Relaxed structures: Cu4SnP10

One point defect at a time was put into Cu4SnP10: P vacancy (site 4 of 4); Cu vacancy (3-fold site). The perfect cell has 30 atoms. Its lattice was held, and the atoms relaxed.

Cu4SnP10 (R3m), relaxed in r2SCAN+D3(BJ)-ATM:
{"group": "R3m", "cell": {"a": 7.227, "c": 17.673}, "sites": [["Cu", "3a", 0, 0, 0.0003], ["Cu", "9b", 0.1677, 0.3353, 0.2061], ["P", "3a", 0, 0, 0.8735], ["P", "9b", 0.0035, 0.5018, 0.3764], ["P", "9b", 0.0059, 0.503, 0.4994], ["P", "9b", 0.1712, 0.3424, 0.3325], ["Sn", "3a", 0, 0, 0.4277]]}

A neutral P vacancy (site 4 of 4) in Cu4SnP10 (R3m), 30-atom cell, relaxed in r2SCAN:
29
Lattice="-7.274 0 0 -3.637 -6.2995 0 -3.637 -2.0998 11.8413" pbc="T T T"
Cu -0.023 -0.013 0.026
P -7.246 -6.243 0.055
P -9.029 -3.153 0.055
P -5.5 -5.079 0.643
P -7.149 -2.224 0.643
P -9.077 -5.241 0.762
Sn -3.386 -1.955 1.994
P -5.464 -5.17 2.827
P -7.209 -2.147 2.827
P -9.026 -5.211 2.943
Cu -3.627 -4.254 3.674
P -7.236 -4.177 3.656
Cu -5.498 -1.014 3.674
Cu -1.62 -0.935 3.703
Cu -7.291 -4.21 5.916
P -3.67 -4.162 5.912
P -5.44 -1.097 5.912
P -1.903 -1.099 5.929
P -7.313 -6.333 6.693
P -9.141 -3.167 6.693
P -5.459 -3.152 6.688
Sn -10.977 -6.337 7.595
P -7.299 -6.383 8.893
P -5.46 -3.152 8.866
P -9.177 -3.13 8.893
Cu -9.19 -5.306 9.305
P -3.691 -2.131 9.61
Cu -5.576 -5.221 9.661
Cu -7.309 -2.219 9.661

A neutral P vacancy (site 4 of 4) in Cu4SnP10 (R3m), 30-atom cell, relaxed in PBEsol:
29
Lattice="-7.1953 0 0 -3.5976 -6.2313 0 -3.5976 -2.0771 11.7642" pbc="T T T"
P -7.156 -6.162 0.021
P -8.915 -3.116 0.021
Cu -0.026 -0.015 0.034
P -5.431 -4.979 0.626
P -7.027 -2.214 0.626
P -8.985 -5.188 0.754
Sn -3.357 -1.938 1.945
P -5.385 -5.113 2.81
P -7.12 -2.107 2.81
P -8.933 -5.158 2.935
P -7.148 -4.127 3.648
Cu -3.582 -4.133 3.639
Cu -5.371 -1.036 3.639
Cu -1.632 -0.942 3.676
Cu -7.221 -4.169 5.881
P -3.643 -4.14 5.869
P -5.407 -1.085 5.869
P -1.904 -1.099 5.886
P -7.256 -6.254 6.668
P -9.044 -3.157 6.668
P -5.419 -3.129 6.659
Sn -10.899 -6.292 7.549
P -5.426 -3.133 8.835
P -7.232 -6.288 8.869
P -9.062 -3.119 8.869
Cu -9.179 -5.299 9.307
Cu -5.389 -5.241 9.547
Cu -7.233 -2.046 9.547
P -3.655 -2.11 9.567

A neutral Cu vacancy (3-fold site) in Cu4SnP10 (R3m), 30-atom cell, relaxed in r2SCAN:
29
Lattice="-7.274 0 0 -3.637 -6.2995 0 -3.637 -2.0998 11.8413" pbc="T T T"
P -7.236 -6.221 -0.001
P -9.005 -3.156 -0.001
P -9.042 -5.22 0.755
P -5.439 -5.186 0.758
P -7.211 -2.117 0.758
Sn -3.637 -2.1 1.662
P -9.045 -5.222 2.935
P -5.471 -5.232 2.94
P -7.266 -2.122 2.94
Cu -1.839 -1.062 3.648
P -7.257 -4.19 3.676
Cu -3.622 -4.221 3.686
Cu -5.467 -1.026 3.686
Cu -7.277 -4.201 5.925
P -3.634 -4.16 5.922
P -5.42 -1.067 5.922
P -1.89 -1.091 5.886
P -7.279 -6.326 6.704
P -9.118 -3.14 6.704
P -5.427 -3.133 6.679
Sn -10.988 -6.344 7.611
P -7.355 -6.304 8.872
P -9.137 -3.217 8.872
P -5.408 -3.122 8.854
Cu -5.555 -5.212 9.611
Cu -7.291 -2.205 9.611
P -3.6 -2.079 9.573
Cu -14.522 -8.384 11.833
P -9.077 -5.24 11.781

A neutral Cu vacancy (3-fold site) in Cu4SnP10 (R3m), 30-atom cell, relaxed in PBEsol:
29
Lattice="-7.1953 0 0 -3.5976 -6.2313 0 -3.5976 -2.0771 11.7642" pbc="T T T"
P -8.955 -5.17 0.761
P -5.368 -5.129 0.755
P -7.126 -2.085 0.755
Sn -3.604 -2.081 1.638
P -8.966 -5.176 2.94
P -5.39 -5.184 2.937
P -7.184 -2.076 2.937
Cu -3.583 -4.057 3.635
Cu -5.305 -1.075 3.635
Cu -1.903 -1.099 3.606
P -7.174 -4.142 3.668
P -1.859 -1.074 5.844
Cu -7.196 -4.155 5.889
P -3.592 -4.133 5.868
P -5.375 -1.044 5.868
P -5.375 -3.103 6.64
P -7.202 -6.246 6.671
P -9.01 -3.114 6.671
Sn -10.868 -6.274 7.59
P -7.322 -6.209 8.84
P -9.038 -3.237 8.84
P -5.366 -3.098 8.811
Cu -5.455 -5.2 9.527
Cu -7.231 -2.124 9.527
P -3.558 -2.054 9.529
P -10.754 -8.238 11.749
P -12.511 -5.194 11.749
P -8.965 -5.176 11.661
Cu -14.366 -8.294 11.758

A neutral Cu vacancy (3-fold site) in Cu4SnP10 (R3m), 30-atom cell, relaxed in r2SCAN+D3(BJ)-ATM:
29
Lattice="-7.2269 0 0 -3.6135 -6.2587 0 -3.6135 -2.0862 11.7823" pbc="T T T"
P -8.987 -5.189 0.756
P -5.402 -5.152 0.755
P -7.163 -2.102 0.755
Sn -3.616 -2.088 1.646
P -8.993 -5.192 2.93
P -5.429 -5.2 2.931
P -7.218 -2.101 2.931
Cu -1.865 -1.077 3.621
P -7.209 -4.162 3.662
Cu -3.599 -4.139 3.654
Cu -5.385 -1.047 3.654
Cu -7.23 -4.174 5.898
P -3.611 -4.139 5.888
P -5.39 -1.058 5.888
P -1.875 -1.083 5.858
P -5.395 -3.115 6.649
P -7.234 -6.283 6.677
P -9.058 -3.123 6.677
Sn -10.914 -6.301 7.581
P -7.324 -6.254 8.839
P -9.078 -3.216 8.839
P -5.379 -3.106 8.817
P -3.577 -2.065 9.531
Cu -5.491 -5.202 9.551
Cu -7.25 -2.154 9.551
P -9.015 -5.205 11.707
Cu -14.429 -8.331 11.776
P -10.803 -8.269 11.777
P -12.562 -5.221 11.777
